Relaxed structures: H4PF

In H4PF, one F atom in 6 was replaced by O, S or Se. All runs used one cell of 36 atoms, in which the atoms and the lattice relaxed.

O substituting for F in H4PF (P63mc), 1 in 6, spin-polarized, relaxed in PBEsol:
36
Lattice="0.2032 -0.1245 9.2924 0.0029 9.9973 -0.1409 -8.6479 -5.0011 -0.1287" pbc="T T T"
F -5.732 3.382 0.237
F -2.888 8.306 0.233
H -8.493 -1.75 0.739
H -5.703 3.33 1.224
H -2.844 8.286 1.221
P -8.541 -1.752 3.068
P -5.665 3.247 3.237
P -2.783 8.253 3.236
H -7.532 -2.339 3.892
H -6.746 2.621 3.925
H -4.599 2.602 3.932
H -0.986 2.653 3.9
H 0.066 4.484 3.915
H -1.696 7.645 3.933
H -5.657 4.462 3.983
H -3.836 7.623 3.96
H -2.796 -0.506 4.085
F -2.863 1.549 4.886
F 0.089 6.67 4.879
F -5.715 -3.39 5.112
H -8.506 1.639 5.736
H -2.801 1.54 5.872
H -5.708 -3.382 6.079
P -8.41 1.549 7.75
P -2.659 1.54 7.885
P -5.472 6.509 8.044
H -8.361 0.267 8.387
H -1.519 2.144 8.507
H -7.339 2.159 8.468
H -2.652 0.318 8.62
H -3.668 2.198 8.649
H -0.827 7.107 8.646
H -7.547 -2.291 8.722
H -4.387 7.125 8.746
H -5.455 5.272 8.768
O -8.348 -1.827 9.043

S substituting for F in H4PF (P63mc), 1 in 6, spin-polarized, relaxed in PBEsol:
{"group": "P31m", "cell": {"a": 10.135, "c": 9.425}, "sites": [["F", "2b", "1/3", "2/3", 0.9592], ["F", "3c", 0, 0.643, 0.4594], ["H", "1a", 0, 0, 0.8607], ["H", "2b", "1/3", "2/3", 0.8542], ["H", "3c", 0, 0.6403, 0.3553], ["H", "3c", 0, 0.7739, 0.0751], ["H", "3c", 0, 0.8799, 0.5268], ["H", "6d", 0.1222, 0.6513, 0.057], ["H", "6d", 0.2065, 0.6564, 0.5649], ["P", "1a", 0, 0, 0.6064], ["P", "2b", "1/3", "2/3", 0.6404], ["P", "3c", 0, 0.6443, 0.1382], ["S", "1a", 0, 0, 0.008]]}

Se substituting for F in H4PF (P63mc), 1 in 6, spin-polarized, relaxed in PBEsol (doubtful):
{"group": "P31m", "cell": {"a": 10.23, "c": 9.459}, "sites": [["F", "2b", "1/3", "2/3", 0.0404], ["F", "3c", 0, 0.3601, 0.5388], ["H", "1a", 0, 0, 0.1568], ["H", "2b", "1/3", "2/3", 0.145], ["H", "3c", 0, 0.1193, 0.4846], ["H", "3c", 0, 0.2412, 0.9244], ["H", "3c", 0, 0.3663, 0.6422], ["H", "6d", 0.1211, 0.4829, 0.9387], ["H", "6d", 0.2083, 0.5503, 0.433], ["P", "1a", 0, 0, 0.4059], ["P", "2b", "1/3", "2/3", 0.3579], ["P", "3c", 0, 0.368, 0.8584], ["Se", "1a", 0, 0, 0.9964]]}
